Relaxed structures: TiSn4S7Se3

The amount of P in TiSn4S7Se3 was varied, by putting it in place of one Se atom (site 1 of 3) in cells of 45 and 30 atoms. In each cell the atoms and the lattice relaxed.

TiSn4S7Se3 (P3m1), relaxed in rev-vdW-DF2 (VASP):
{"group": "P3m1", "cell": {"a": 3.684, "c": 29.594}, "sites": [["S", "1b", "1/3", "2/3", 0.2509], ["S", "1b", "1/3", "2/3", 0.4487], ["S", "1b", "1/3", "2/3", 0.6558], ["S", "1b", "1/3", "2/3", 0.8536], ["S", "1c", "2/3", "1/3", 0.3483], ["S", "1c", "2/3", "1/3", 0.7533], ["S", "1c", "2/3", "1/3", 0.9509], ["Se", "1b", "1/3", "2/3", 0.0445], ["Se", "1c", "2/3", "1/3", 0.1447], ["Se", "1c", "2/3", "1/3", 0.5496], ["Sn", "1a", 0, 0, 0.2004], ["Sn", "1a", 0, 0, 0.3984], ["Sn", "1a", 0, 0, 0.6053], ["Sn", "1a", 0, 0, 0.8033], ["Ti", "1a", 0, 0, 0.9924]]}

P substituting for Se (site 1 of 3) in TiSn4S7Se3 (P3m1), 11.1% P, relaxed in r2SCAN+D3(BJ) (VASP):
{"group": "P31m", "cell": {"a": 6.345, "c": 29.531}, "sites": [["P", "1a", 0, 0, 0.0427], ["S", "1a", 0, 0, 0.2458], ["S", "1a", 0, 0, 0.4462], ["S", "1a", 0, 0, 0.6558], ["S", "1a", 0, 0, 0.8561], ["S", "2b", "1/3", "2/3", 0.2456], ["S", "2b", "1/3", "2/3", 0.4462], ["S", "2b", "1/3", "2/3", 0.6558], ["S", "2b", "1/3", "2/3", 0.8562], ["S", "3c", 0, 0.3334, 0.3472], ["S", "3c", 0, 0.3334, 0.7572], ["S", "3c", 0, 0.3357, 0.9534], ["Se", "2b", "1/3", "2/3", 0.0462], ["Se", "3c", 0, 0.3323, 0.1409], ["Se", "3c", 0, 0.3333, 0.5512], ["Sn", "3c", 0, 0.6667, 0.3966], ["Sn", "3c", 0, "2/3", 0.6061], ["Sn", "3c", 0, 0.6667, 0.8067], ["Sn", "3c", 0, 0.6669, 0.1959], ["Ti", "3c", 0, 0.6788, 0.9958]]}

P substituting for Se (site 1 of 3) in TiSn4S7Se3 (P3m1), 11.1% P, relaxed in rev-vdW-DF2 (VASP):
{"group": "P31m", "cell": {"a": 6.385, "c": 29.178}, "sites": [["P", "1a", 0, 0, 0.0446], ["S", "1a", 0, 0, 0.2466], ["S", "1a", 0, 0, 0.4472], ["S", "1a", 0, 0, 0.6575], ["S", "1a", 0, 0, 0.8578], ["S", "2b", "1/3", "2/3", 0.2464], ["S", "2b", "1/3", "2/3", 0.4472], ["S", "2b", "1/3", "2/3", 0.6575], ["S", "2b", "1/3", "2/3", 0.8578], ["S", "3c", 0, 0.3334, 0.3454], ["S", "3c", 0, 0.3334, 0.7561], ["S", "3c", 0, 0.337, 0.9538], ["Se", "2b", "1/3", "2/3", 0.0476], ["Se", "3c", 0, 0.3319, 0.1383], ["Se", "3c", 0, 0.3333, 0.5499], ["Sn", "3c", 0, 0.6666, 0.3962], ["Sn", "3c", 0, "2/3", 0.6064], ["Sn", "3c", 0, 0.6668, 0.8069], ["Sn", "3c", 0, 0.6669, 0.1952], ["Ti", "3c", 0, 0.6807, 0.9962]]}

P substituting for Se (site 1 of 3) in TiSn4S7Se3 (P3m1), 16.7% P, spin-polarized, relaxed in r2SCAN+D3(BJ) (VASP):
30
Lattice="3.6628 0 0 -1.8314 3.1721 0 0 0 59.1528" pbc="T T T"
Ti 0 0 0.024
P 0 2.115 1.381
Se 1.831 1.057 3.998
Sn 0 0 5.635
S 0 2.115 7.105
S 1.831 1.057 10.095
Sn 0 0 11.553
S 0 2.115 13.016
Se 1.831 1.057 16.106
Sn 0 0 17.726
S 0 2.115 19.194
S 1.831 1.057 22.198
Sn 0 0 23.657
S 0 2.115 25.119
S 1.831 1.057 28.085
Ti 0 0 29.327
Se 0 2.115 30.847
Se 1.831 1.057 33.943
Sn 0 0 35.564
S 0 2.115 37.032
S 1.831 1.057 40.036
Sn 0 0 41.495
S 0 2.115 42.958
Se 1.831 1.057 46.056
Sn 0 0 47.676
S 0 2.115 49.144
S 1.831 1.057 52.137
Sn 0 0 53.596
S 0 2.115 55.057
S 1.831 1.057 57.955

P substituting for Se (site 1 of 3) in TiSn4S7Se3 (P3m1), 16.7% P, spin-polarized, relaxed in rev-vdW-DF2 (VASP):
30
Lattice="3.6831 0 0 -1.8415 3.1896 0 0 0 58.3809" pbc="T T T"
Ti 0 0 0.077
P 0 2.126 1.509
Se 1.842 1.063 3.772
Sn 0 0 5.489
S 0 2.126 6.983
S 1.842 1.063 9.86
Sn 0 0 11.343
S 0 2.126 12.832
Se 1.842 1.063 15.828
Sn 0 0 17.476
S 0 2.126 18.969
S 1.842 1.063 21.859
Sn 0 0 23.342
S 0 2.126 24.828
S 1.842 1.063 27.708
Ti 0 0 28.938
Se 0 2.126 30.479
Se 1.842 1.063 33.44
Sn 0 0 35.092
S 0 2.126 36.585
S 1.842 1.063 39.48
Sn 0 0 40.963
S 0 2.126 42.451
Se 1.842 1.063 45.448
Sn 0 0 47.096
S 0 2.126 48.589
S 1.842 1.063 51.46
Sn 0 0 52.943
S 0 2.126 54.429
S 1.842 1.063 57.253
